Relaxed structures: LaBr2

Sheets with different numbers of (0001) layers were taken from layered LaBr2, stacked as in the bulk. Each sheet stands free in vacuum, and its atoms and in-plane lattice relaxed.

LaBr2 (P63/mmc), relaxed in PBE+D3(BJ) (Quantum ESPRESSO):
{"group": "P6_3/mmc", "cell": {"a": 4.076, "c": 13.689}, "sites": [["Br", "4f", "1/3", "2/3", 0.11], ["La", "2b", 0, 0, 0.25]]}

A sheet of LaBr2 (P63/mmc), 1 layer, relaxed in PBE+D3(BJ) (Quantum ESPRESSO):
3
Lattice="4.0756 0 0 -2.0378 3.5296 0 0 0 16.8264" pbc="T T F"
Br 2.038 1.177 6.485
La 0 0 8.413
Br 2.038 1.177 10.341

A sheet of LaBr2 (P63/mmc), 2 layers, relaxed in PBE+D3(BJ) (Quantum ESPRESSO):
6
Lattice="4.0747 0 0 -2.0373 3.5288 0 0 0 23.6651" pbc="T T F"
Br 2.037 1.176 6.467
La 0 0 8.396
Br 2.037 1.176 10.313
Br 0 2.353 13.352
La 0 0 15.27
Br 0 2.353 17.198

A sheet of LaBr2 (P63/mmc), 4 layers, relaxed in PBE+D3(BJ) (Quantum ESPRESSO):
12
Lattice="4.0732 0 0 -2.0366 3.5275 0 0 0 37.3425" pbc="T T F"
Br 2.037 1.176 6.41
La 0 0 8.339
Br 2.037 1.176 10.258
Br 0 2.352 13.304
La 0 0 15.224
Br 0 2.352 17.144
Br 2.037 1.176 20.199
La 0 0 22.118
Br 2.037 1.176 24.038
Br 0 2.352 27.085
La 0 0 29.003
Br 0 2.352 30.932
